Computed properties of CoPt2NiAl4 (Pm)

This crystal was modelled from CoPt2NiSi4 (Pm; itself made from NiSi by substitution) by replacing Si by Al.

Structure relaxed by PBE in the program VASP. Relaxed separately: the machine-learned potential SevenNet-0.

Computing times, on virtual CPUs of a shared server
Method | k-points | One run
PBE (VASP) | 7×11×6 | 2.9 min on 2 CPUs
SevenNet-0 | n/a | under 1 s on 1 CPU
One run is the wall time to compute the 8-atom cell from scratch, at fixed geometry with those k-points, plus any analysis of its bands, orbitals and charges, which differs between methods.

The cell's proportions changed by 35% as it relaxed. The density of states is a broadened average over interpolated bands, and can be 20% or more from the value at the Fermi level itself. The properties listed below are for a state with no moment on Co or Ni.

Property | PBE | SevenNet-0
Formation energy (eV/atom) | −0.680 | −0.762
Volume per atom (Å³) | 14.05 | 13.96
Bulk modulus (GPa) | n/a | 121
Density of states at E_F (states/eV per atom) | 0.42 | n/a

It has no band gap in PBE.

At 0 K, SevenNet-0 finds no imaginary vibration in a supercell of 64 atoms.

{"space_group": "Pm (No. 6)", "abc_angstrom": [5.21, 4.075, 5.293], "angles": [90, 90.32, 90], "sites": [["Al", "1b", 0.3968, 0.5, 0.8501], ["Al", "1a", 0.6583, 0, 0.1636], ["Al", "1b", 0.0994, 0.5, 0.3539], ["Al", "1a", 0.8469, 0, 0.6566], ["Co", "1b", 0.6519, 0.5, 0.4425], ["Ni", "1b", 0.8438, 0.5, 0.9464], ["Pt", "1a", 0.3372, 0, 0.5439], ["Pt", "1a", 0.1657, 0, 0.0429]]}